Relaxed structures: ZnTe

In ZnTe, a fraction x of the Zn atoms was replaced by Be. Every composition used one cell of 8 atoms with 4 of these sites, and the atoms and the lattice relaxed.

BeZn3Te4 (P-43m), relaxed in r2SCAN+D3(BJ)-ATM:
{"group": "P-43m", "cell": {"a": 5.972}, "sites": [["Be", "1a", 0, 0, 0], ["Te", "4e", 0.2392, 0.2392, 0.7608], ["Zn", "3c", 0, 0.5, 0.5]]}

BeZnTe2 (P-4m2), relaxed in r2SCAN+D3(BJ)-ATM:
{"group": "P-4m2", "cell": {"a": 4.131, "c": 5.898}, "sites": [["Be", "1a", 0, 0, 0], ["Te", "2g", 0, 0.5, 0.2295], ["Zn", "1c", 0.5, 0.5, 0.5]]}

Be3ZnTe4 (P-43m), relaxed in r2SCAN+D3(BJ)-ATM:
{"group": "P-43m", "cell": {"a": 5.748}, "sites": [["Be", "3d", 0, 0, 0.5], ["Te", "4e", 0.2403, 0.2403, 0.2403], ["Zn", "1b", 0.5, 0.5, 0.5]]}
